Relaxed structures: TiReGe

A uniaxial stress strained TiReGe along [11-20]. Positive strain is tensile. Indices refer to the conventional cell of the ordered crystal (P-62m). The atoms and the rest of the lattice relaxed, so that the only stress is the imposed one.

TiReGe (P-62m), relaxed in PBE (VASP):
{"group": "P-62m", "cell": {"a": 6.949, "c": 3.282}, "sites": [["Ge", "1b", 0, 0, 0.5], ["Ge", "2c", "1/3", "2/3", 0], ["Re", "3f", 0, 0.7339, 0], ["Ti", "3g", 0, 0.402, 0.5]]}

TiReGe (P-62m), -1% uniaxial strain along [11-20], relaxed in r2SCAN (VASP):
{"group": "Amm2", "cell": {"a": 3.283, "b": 11.998, "c": 6.833}, "sites": [["Ge", "2b", 0.5, 0, 0.0007], ["Ge", "4d", 0, 0.1666, 0.5], ["Re", "2a", 0, 0, 0.7341], ["Re", "4d", 0, 0.1327, 0.1311], ["Ti", "2b", 0.5, 0, 0.4039], ["Ti", "4e", 0.5, 0.2013, 0.7995]]}

TiReGe (P-62m), -1% uniaxial strain along [11-20], relaxed in PBE (VASP):
{"group": "Amm2", "cell": {"a": 3.293, "b": 12.08, "c": 6.88}, "sites": [["Ge", "2a", 0, 0, 0.0008], ["Ge", "4e", 0.5, 0.1666, 0.5], ["Re", "2b", 0.5, 0, 0.7335], ["Re", "4e", 0.5, 0.1331, 0.1314], ["Ti", "2a", 0, 0, 0.4036], ["Ti", "4d", 0, 0.2011, 0.7997]]}

TiReGe (P-62m), +1% uniaxial strain along [11-20], relaxed in r2SCAN (VASP):
{"group": "Amm2", "cell": {"a": 3.264, "b": 11.914, "c": 6.971}, "sites": [["Ge", "2b", 0.5, 0, 0.0008], ["Ge", "4d", 0, 0.1667, 0.5], ["Re", "2a", 0, 0, 0.2649], ["Re", "4d", 0, 0.1327, 0.8657], ["Ti", "2b", 0.5, 0, 0.5992], ["Ti", "4e", 0.5, 0.2011, 0.2019]]}

TiReGe (P-62m), +1% uniaxial strain along [11-20], relaxed in PBE (VASP):
{"group": "Amm2", "cell": {"a": 3.273, "b": 11.993, "c": 7.019}, "sites": [["Ge", "2a", 0, 0, 0.0009], ["Ge", "4e", 0.5, 0.1667, 0.4999], ["Re", "2b", 0.5, 0, 0.2658], ["Re", "4e", 0.5, 0.133, 0.8653], ["Ti", "2a", 0, 0, 0.5996], ["Ti", "4d", 0, 0.2009, 0.2017]]}

TiReGe (P-62m), +2% uniaxial strain along [11-20], relaxed in r2SCAN (VASP):
{"group": "Amm2", "cell": {"a": 3.256, "b": 11.871, "c": 7.04}, "sites": [["Ge", "2b", 0.5, 0, 0.0016], ["Ge", "4d", 0, 0.1668, 0.4998], ["Re", "2a", 0, 0, 0.2645], ["Re", "4d", 0, 0.1326, 0.8641], ["Ti", "2b", 0.5, 0, 0.6008], ["Ti", "4e", 0.5, 0.201, 0.2026]]}

TiReGe (P-62m), +2% uniaxial strain along [11-20], relaxed in PBE (VASP):
{"group": "Amm2", "cell": {"a": 3.264, "b": 11.949, "c": 7.088}, "sites": [["Ge", "2a", 0, 0, 0.0018], ["Ge", "4e", 0.5, 0.1668, 0.4998], ["Re", "2b", 0.5, 0, 0.2655], ["Re", "4e", 0.5, 0.1329, 0.8636], ["Ti", "2a", 0, 0, 0.6012], ["Ti", "4d", 0, 0.2009, 0.2024]]}

TiReGe (P-62m), +2% uniaxial strain along [11-20], other dimensions held, relaxed in r2SCAN (VASP):
{"group": "Amm2", "cell": {"a": 3.274, "b": 11.955, "c": 7.04}, "sites": [["Ge", "2b", 0.5, 0, 0.0012], ["Ge", "4d", 0, 0.1667, 0.4998], ["Re", "2a", 0, 0, 0.2646], ["Re", "4d", 0, 0.1326, 0.8649], ["Ti", "2b", 0.5, 0, 0.6001], ["Ti", "4e", 0.5, 0.2011, 0.2023]]}

TiReGe (P-62m), +2% uniaxial strain along [11-20], other dimensions held, relaxed in PBE (VASP):
{"group": "Amm2", "cell": {"a": 3.283, "b": 12.036, "c": 7.088}, "sites": [["Ge", "2a", 0, 0, 0.0014], ["Ge", "4e", 0.5, 0.1667, 0.4998], ["Re", "2b", 0.5, 0, 0.2656], ["Re", "4e", 0.5, 0.1329, 0.8645], ["Ti", "2a", 0, 0, 0.6004], ["Ti", "4d", 0, 0.201, 0.2021]]}
